Relaxed structures: Sr9Sn3O2

In Sr9Sn3O2, one Sn atom in 6 (site 2 of 2) was replaced by Ge, Sb or Bi. All runs used one cell of 28 atoms, in which the atoms and the lattice relaxed.

Sr9Sn3O2 (P-3m1), relaxed in r2SCAN:
{"group": "P-3m1", "cell": {"a": 7.386, "c": 9.057}, "sites": [["O", "2d", "1/3", "2/3", 0.1626], ["Sn", "1a", 0, 0, 0], ["Sn", "2d", "1/3", "2/3", 0.6679], ["Sr", "3e", 0, 0.5, 0], ["Sr", "6i", 0.1708, 0.3416, 0.327]]}

Sr9Sn3O2 (P-3m1), relaxed in PBEsol:
{"group": "P-3m1", "cell": {"a": 7.303, "c": 8.954}, "sites": [["O", "2d", "1/3", "2/3", 0.8371], ["Sn", "1a", 0, 0, 0], ["Sn", "2d", "1/3", "2/3", 0.3326], ["Sr", "3e", 0, 0.5, 0], ["Sr", "6i", 0.1707, 0.3415, 0.673]]}

Sr9Sn3O2 (P-3m1), relaxed in r2SCAN+SOC:
{"group": "P-3m1", "cell": {"a": 7.384, "c": 9.055}, "sites": [["O", "2d", "1/3", "2/3", 0.1626], ["Sn", "1a", 0, 0, 0], ["Sn", "2d", "1/3", "2/3", 0.6679], ["Sr", "3e", 0, 0.5, 0], ["Sr", "6i", 0.1708, 0.3416, 0.327]]}

Ge substituting for Sn (site 2 of 2) in Sr9Sn3O2 (P-3m1), 1 in 6, relaxed in r2SCAN:
28
Lattice="7.3618 0 0 -3.6809 6.3755 0 0 0 18.0428" pbc="T T T"
Sn 0 0 0.023
Sr 3.681 0 0.015
Sr -1.84 3.188 0.015
Sr 1.84 3.188 0.015
O 0 4.25 1.492
Sn 3.681 2.125 3.022
Sr 0 2.189 2.991
Sr -1.785 5.281 2.991
Sr 1.785 5.281 2.991
Ge 0 4.25 6.04
Sr 1.883 1.087 6.065
Sr 5.479 1.087 6.065
Sr 3.681 4.201 6.065
O 3.681 2.125 7.533
Sn 0 0 9.001
Sr -1.827 3.196 8.98
Sr 1.827 3.196 8.98
Sr 0 6.36 8.98
O 0 4.25 10.462
Sn 3.681 2.125 12.003
Sr 0 2.176 11.956
Sr -1.796 5.287 11.956
Sr 1.796 5.287 11.956
Sr 1.885 1.088 15.093
Sr 5.477 1.088 15.093
Sr 3.681 4.199 15.093
Sn 0 4.25 15.05
O 3.681 2.125 16.586

Ge substituting for Sn (site 2 of 2) in Sr9Sn3O2 (P-3m1), 1 in 6, relaxed in PBEsol:
28
Lattice="7.28 0 0 -3.64 6.3046 0 0 0 17.8437" pbc="T T T"
Sn 0 0 0.02
Sr 3.64 0 0.015
Sr -1.82 3.153 0.015
Sr 1.82 3.153 0.015
O 0 4.203 1.476
Sn 3.64 2.102 2.988
Sr 0 2.164 2.958
Sr -1.766 5.223 2.958
Sr 1.766 5.223 2.958
Sr 1.861 1.075 5.997
Sr 5.419 1.075 5.997
Ge 0 4.203 5.964
Sr 3.64 4.155 5.997
O 3.64 2.102 7.449
Sn 0 0 8.903
Sr -1.807 3.16 8.884
Sr 1.807 3.16 8.884
Sr 0 6.29 8.884
O 0 4.203 10.351
Sr 0 2.152 11.826
Sr -1.776 5.229 11.826
Sr 1.776 5.229 11.826
Sn 3.64 2.102 11.873
Sr 1.863 1.076 14.928
Sr 5.417 1.076 14.928
Sn 0 4.203 14.879
Sr 3.64 4.153 14.928
O 3.64 2.102 16.4

Ge substituting for Sn (site 2 of 2) in Sr9Sn3O2 (P-3m1), 1 in 6, relaxed in r2SCAN+SOC:
28
Lattice="7.3602 0 0 -3.6801 6.3741 0 0 0 18.039" pbc="T T T"
Sn 0 0 0.023
Sr 3.68 0 0.014
Sr -1.84 3.187 0.014
Sr 1.84 3.187 0.014
O 0 4.249 1.492
Sn 3.68 2.125 3.021
Sr 0 2.189 2.99
Sr -1.785 5.28 2.99
Sr 1.785 5.28 2.99
Ge 0 4.249 6.039
Sr 1.883 1.087 6.063
Sr 5.478 1.087 6.063
Sr 3.68 4.2 6.063
O 3.68 2.125 7.532
Sn 0 0 9
Sr -1.826 3.195 8.978
Sr 1.826 3.195 8.978
Sr 0 6.358 8.978
O 0 4.249 10.461
Sn 3.68 2.125 12.001
Sr 0 2.176 11.954
Sr -1.796 5.286 11.954
Sr 1.796 5.286 11.954
Sn 0 4.249 15.048
Sr 1.885 1.088 15.09
Sr 5.476 1.088 15.09
Sr 3.68 4.198 15.09
O 3.68 2.125 16.582

Sb substituting for Sn (site 2 of 2) in Sr9Sn3O2 (P-3m1), 1 in 6, relaxed in r2SCAN:
28
Lattice="7.3749 0 0 -3.6875 6.3869 0 0 0 18.0921" pbc="T T T"
Sn 0 0 0.019
O 0 4.258 1.493
Sr 0 2.166 2.923
Sr -1.812 5.304 2.923
Sr 1.812 5.304 2.923
Sn 3.687 2.129 3.049
Sr 1.889 1.091 6.09
Sr 5.486 1.091 6.09
Sr 3.687 4.206 6.09
Sb 0 4.258 6.065
O 3.687 2.129 7.569
Sn 0 0 8.998
Sr 3.687 0.011 9.076
Sr 1.853 3.188 9.076
Sr 5.522 3.188 9.076
O 0 4.258 10.483
Sn 3.687 2.129 12.03
Sr 0 2.182 12.017
Sr -1.797 5.296 12.017
Sr 1.797 5.296 12.017
Sr 1.888 1.09 15.131
Sr 5.487 1.09 15.131
Sr 3.687 4.206 15.131
Sn 0 4.258 15.089
O 3.687 2.129 16.633
Sr 3.687 0.001 18.08
Sr 1.844 3.193 18.08
Sr 5.531 3.193 18.08

Sb substituting for Sn (site 2 of 2) in Sr9Sn3O2 (P-3m1), 1 in 6, relaxed in PBEsol:
28
Lattice="7.2949 0 0 -3.6475 6.3176 0 0 0 17.9154" pbc="T T T"
Sn 0 0 0.018
O 0 4.212 1.477
Sr 0 2.142 2.901
Sr -1.792 5.246 2.901
Sr 1.792 5.246 2.901
Sn 3.647 2.106 3.016
Sr 1.867 1.078 6.029
Sr 5.428 1.078 6.029
Sb 0 4.212 6.005
Sr 3.647 4.162 6.029
O 3.647 2.106 7.497
Sn 0 0 8.915
Sr 3.647 0.01 8.982
Sr 1.832 3.154 8.982
Sr 5.462 3.154 8.982
O 0 4.212 10.378
Sn 3.647 2.106 11.912
Sr 0 2.158 11.9
Sr -1.779 5.239 11.9
Sr 1.779 5.239 11.9
Sn 0 4.212 14.944
Sr 1.867 1.078 14.982
Sr 5.428 1.078 14.982
Sr 3.647 4.162 14.982
O 3.647 2.106 16.474
Sr 3.647 0 17.905
Sr -1.824 3.159 17.905
Sr 1.824 3.159 17.905

Sb substituting for Sn (site 2 of 2) in Sr9Sn3O2 (P-3m1), 1 in 6, relaxed in r2SCAN+SOC:
28
Lattice="7.3739 0 0 -3.687 6.386 0 0 0 18.0891" pbc="T T T"
Sn 0 0 0.019
O 0 4.257 1.492
Sr 0 2.165 2.923
Sr -1.812 5.303 2.923
Sr 1.812 5.303 2.923
Sn 3.687 2.129 3.048
Sr 1.889 1.09 6.089
Sr 5.485 1.09 6.089
Sr 3.687 4.205 6.089
Sb 0 4.257 6.064
O 3.687 2.129 7.568
Sn 0 0 8.997
Sr 3.687 0.011 9.075
Sr 1.853 3.187 9.075
Sr 5.521 3.187 9.075
O 0 4.257 10.482
Sn 3.687 2.129 12.029
Sr 0 2.182 12.016
Sr -1.797 5.295 12.016
Sr 1.797 5.295 12.016
Sr 1.888 1.09 15.128
Sr 5.486 1.09 15.128
Sr 3.687 4.206 15.128
Sn 0 4.257 15.086
O 3.687 2.129 16.63
Sr 3.687 0.001 18.076
Sr 1.844 3.193 18.076
Sr 5.53 3.193 18.076

Bi substituting for Sn (site 2 of 2) in Sr9Sn3O2 (P-3m1), 1 in 6, relaxed in r2SCAN:
28
Lattice="7.3869 0 0 -3.6934 6.3972 0 0 0 18.1299" pbc="T T T"
Sn 0 0 0.011
O 0 4.265 1.483
Sr 0 2.165 2.91
Sr -1.819 5.315 2.91
Sr 1.819 5.315 2.91
Sn 3.693 2.132 3.049
Sr 1.894 1.093 6.107
Sr 5.493 1.093 6.107
Sr 3.693 4.211 6.107
Bi 0 4.265 6.07
O 3.693 2.132 7.593
Sn 0 0 9.023
Sr 3.693 0.018 9.114
Sr 1.862 3.19 9.114
Sr 5.525 3.19 9.114
O 0 4.265 10.514
Sn 3.693 2.132 12.062
Sr 0 2.187 12.05
Sr -1.8 5.304 12.05
Sr 1.8 5.304 12.05
Sn 0 4.265 15.121
Sr 1.892 1.092 15.162
Sr 5.495 1.092 15.162
Sr 3.693 4.213 15.162
O 3.693 2.132 16.665
Sr 3.693 0.001 18.109
Sr -1.847 3.198 18.109
Sr 1.847 3.198 18.109

Bi substituting for Sn (site 2 of 2) in Sr9Sn3O2 (P-3m1), 1 in 6, relaxed in PBEsol:
28
Lattice="7.309 0 0 -3.6545 6.3298 0 0 0 17.9487" pbc="T T T"
Sn 0 0 0.009
O 0 4.22 1.467
Sr 0 2.142 2.885
Sr -1.8 5.259 2.885
Sr 1.8 5.259 2.885
Sn 3.655 2.11 3.015
Sr 1.872 1.081 6.044
Sr 5.437 1.081 6.044
Bi 0 4.22 6.007
Sr 3.655 4.168 6.044
O 3.655 2.11 7.519
Sn 0 0 8.937
Sr 3.655 0.017 9.02
Sr 1.842 3.156 9.02
Sr 5.467 3.156 9.02
O 0 4.22 10.407
Sn 3.655 2.11 11.941
Sr 0 2.163 11.93
Sr -1.782 5.248 11.93
Sr 1.782 5.248 11.93
Sr 1.871 1.08 15.01
Sr 5.438 1.08 15.01
Sn 0 4.22 14.971
Sr 3.655 4.17 15.01
O 3.655 2.11 16.501
Sr 3.655 0 17.93
Sr -1.827 3.165 17.93
Sr 1.827 3.165 17.93

Bi substituting for Sn (site 2 of 2) in Sr9Sn3O2 (P-3m1), 1 in 6, relaxed in r2SCAN+SOC:
28
Lattice="7.3854 0 0 -3.6927 6.3959 0 0 0 18.1284" pbc="T T T"
Sn 0 0 0.011
O 0 4.264 1.483
Sr 0 2.164 2.909
Sr -1.819 5.314 2.909
Sr 1.819 5.314 2.909
Sn 3.693 2.132 3.05
Sr 1.893 1.093 6.107
Sr 5.492 1.093 6.107
Sr 3.693 4.21 6.107
Bi 0 4.264 6.07
O 3.693 2.132 7.592
Sn 0 0 9.022
Sr 3.693 0.018 9.114
Sr 1.862 3.189 9.114
Sr 5.523 3.189 9.114
O 0 4.264 10.513
Sr 0 2.186 12.05
Sr -1.799 5.303 12.05
Sr 1.799 5.303 12.05
Sn 3.693 2.132 12.06
Sn 0 4.264 15.119
Sr 1.891 1.092 15.161
Sr 5.494 1.092 15.161
Sr 3.693 4.212 15.161
O 3.693 2.132 16.663
Sr 3.693 0.001 18.107
Sr -1.847 3.198 18.107
Sr 1.847 3.198 18.107
